Relaxed structures: Mg5AuZn2

The amount of Hg in Mg5AuZn2 was varied, by putting it in place of one Au atom in cells of 64 and 32 atoms. In each cell the atoms and the lattice relaxed.

Mg5AuZn2 (I4/mcm), relaxed in PBEsol (our DFT code) (doubtful: the k-mesh, or the interpolation on it, may be too coarse):
{"group": "I4/mcm", "cell": {"a": 6.971, "c": 12.431}, "sites": [["Au", "4a", 0, 0, 0.25], ["Mg", "4c", 0, 0, 0], ["Mg", "16l", 0.1695, 0.3305, 0.3489], ["Zn", "8h", 0.1255, 0.3745, 0]]}

Mg5AuZn2 (I4/mcm), relaxed in vdW-DF3-opt1 (Quantum ESPRESSO) (doubtful: the k-mesh, or the interpolation on it, may be too coarse):
{"group": "I4/mcm", "cell": {"a": 6.954, "c": 12.408}, "sites": [["Au", "4a", 0, 0, 0.25], ["Mg", "4c", 0, 0, 0], ["Mg", "16l", 0.1692, 0.3308, 0.3491], ["Zn", "8h", 0.1263, 0.3737, 0]]}

Mg5AuZn2 (I4/mcm), relaxed in HSE06 (our DFT code) (doubtful: the k-mesh, or the interpolation on it, may be too coarse):
{"group": "I4/mcm", "cell": {"a": 7.057, "c": 12.531}, "sites": [["Au", "4a", 0, 0, 0.25], ["Mg", "4c", 0, 0, 0], ["Mg", "16l", 0.1695, 0.3305, 0.348], ["Zn", "8h", 0.1259, 0.3741, 0]]}

Hg substituting for Au in Mg5AuZn2 (I4/mcm), 12.5% Hg, relaxed in r2SCAN (our DFT code):
{"group": "I422", "cell": {"a": 9.895, "c": 24.978}, "sites": [["Au", "2b", 0, 0, 0.5], ["Au", "4c", 0, 0.5, 0], ["Au", "4d", 0, 0.5, 0.25], ["Au", "4e", 0, 0, 0.2497], ["Hg", "2a", 0, 0, 0], ["Mg", "4e", 0, 0, 0.1281], ["Mg", "4e", 0, 0, 0.3744], ["Mg", "8f", 0, 0.5, 0.1266], ["Mg", "16k", 0.0798, 0.2497, 0.4503], ["Mg", "16k", 0.0807, 0.2507, 0.7992], ["Mg", "16k", 0.0813, 0.2501, 0.299], ["Mg", "16k", 0.0821, 0.2578, 0.9498], ["Zn", "16k", 0.1242, 0.2489, 0.6258], ["Zn", "16k", 0.1251, 0.2491, 0.1247]]}

Hg substituting for Au in Mg5AuZn2 (I4/mcm), 12.5% Hg, relaxed in PBEsol (our DFT code):
{"group": "I422", "cell": {"a": 9.869, "c": 24.939}, "sites": [["Au", "2b", 0, 0, 0.5], ["Au", "4c", 0, 0.5, 0], ["Au", "4d", 0, 0.5, 0.25], ["Au", "4e", 0, 0, 0.2498], ["Hg", "2a", 0, 0, 0], ["Mg", "4e", 0, 0, 0.1281], ["Mg", "4e", 0, 0, 0.3744], ["Mg", "8f", 0, 0.5, 0.1266], ["Mg", "16k", 0.0802, 0.2496, 0.4505], ["Mg", "16k", 0.0811, 0.2506, 0.799], ["Mg", "16k", 0.0818, 0.2501, 0.2988], ["Mg", "16k", 0.0825, 0.2579, 0.95], ["Zn", "16k", 0.1237, 0.2489, 0.6258], ["Zn", "16k", 0.1247, 0.2491, 0.1246]]}

Hg substituting for Au in Mg5AuZn2 (I4/mcm), 25% Hg, relaxed in r2SCAN (our DFT code) (doubtful):
{"group": "C222", "cell": {"a": 9.88, "b": 12.703, "c": 9.832}, "sites": [["Au", "2a", 0, 0, 0], ["Au", "2c", 0, 0.5, 0.5], ["Au", "2d", 0, 0, 0.5], ["Hg", "2b", 0, 0.5, 0], ["Mg", "4g", 0, 0.2479, 0], ["Mg", "4h", 0, 0.2474, 0.5], ["Mg", "8l", 0.0792, 0.0992, 0.7497], ["Mg", "8l", 0.0819, 0.3998, 0.7426], ["Mg", "8l", 0.2428, 0.1004, 0.0806], ["Mg", "8l", 0.2497, 0.0988, 0.4203], ["Zn", "4k", 0.25, 0.25, 0.6237], ["Zn", "4k", 0.25, 0.25, 0.8743], ["Zn", "8l", 0.1252, 0.252, 0.2502]]}

Hg substituting for Au in Mg5AuZn2 (I4/mcm), 25% Hg, relaxed in PBEsol (our DFT code) (doubtful: the k-mesh, or the interpolation on it, may be too coarse):
{"group": "C222", "cell": {"a": 9.841, "b": 12.719, "c": 9.798}, "sites": [["Au", "2a", 0, 0, 0], ["Au", "2c", 0, 0.5, 0.5], ["Au", "2d", 0, 0, 0.5], ["Hg", "2b", 0, 0.5, 0], ["Mg", "4g", 0, 0.2479, 0], ["Mg", "4h", 0, 0.2471, 0.5], ["Mg", "8l", 0.0797, 0.0986, 0.7498], ["Mg", "8l", 0.0824, 0.4004, 0.7425], ["Mg", "8l", 0.2428, 0.0999, 0.0809], ["Mg", "8l", 0.2498, 0.0982, 0.4199], ["Zn", "4k", 0.25, 0.25, 0.6231], ["Zn", "4k", 0.25, 0.25, 0.8747], ["Zn", "8l", 0.1246, 0.252, 0.2503]]}

Hg substituting for Au in Mg5AuZn2 (I4/mcm), 25% Hg, relaxed in vdW-DF3-opt1 (Quantum ESPRESSO) (doubtful: the k-mesh, or the interpolation on it, may be too coarse):
{"group": "C222", "cell": {"a": 9.813, "b": 12.708, "c": 9.766}, "sites": [["Au", "2a", 0, 0, 0], ["Au", "2c", 0, 0.5, 0.5], ["Au", "2d", 0, 0, 0.5], ["Hg", "2b", 0, 0.5, 0], ["Mg", "4g", 0, 0.2482, 0], ["Mg", "4h", 0, 0.2468, 0.5], ["Mg", "8l", 0.0802, 0.0987, 0.7499], ["Mg", "8l", 0.0827, 0.4002, 0.7424], ["Mg", "8l", 0.2428, 0.1001, 0.0813], ["Mg", "8l", 0.25, 0.0984, 0.4196], ["Zn", "4k", 0.25, 0.25, 0.6223], ["Zn", "4k", 0.25, 0.25, 0.8756], ["Zn", "8l", 0.1237, 0.252, 0.2503]]}

Hg substituting for Au in Mg5AuZn2 (I4/mcm), 25% Hg, relaxed in HSE06 (our DFT code) (doubtful: the k-mesh, or the interpolation on it, may be too coarse):
{"group": "C222", "cell": {"a": 9.956, "b": 12.812, "c": 9.939}, "sites": [["Au", "2a", 0, 0, 0], ["Au", "2c", 0, 0.5, 0.5], ["Au", "2d", 0, 0, 0.5], ["Hg", "2b", 0, 0.5, 0], ["Mg", "4g", 0, 0.2478, 0], ["Mg", "4h", 0, 0.2468, 0.5], ["Mg", "8l", 0.0793, 0.0978, 0.7498], ["Mg", "8l", 0.0825, 0.4014, 0.7418], ["Mg", "8l", 0.2421, 0.0991, 0.0808], ["Mg", "8l", 0.2497, 0.0974, 0.4201], ["Zn", "4k", 0.25, 0.25, 0.623], ["Zn", "4k", 0.25, 0.25, 0.8748], ["Zn", "8l", 0.1242, 0.2524, 0.2502]]}
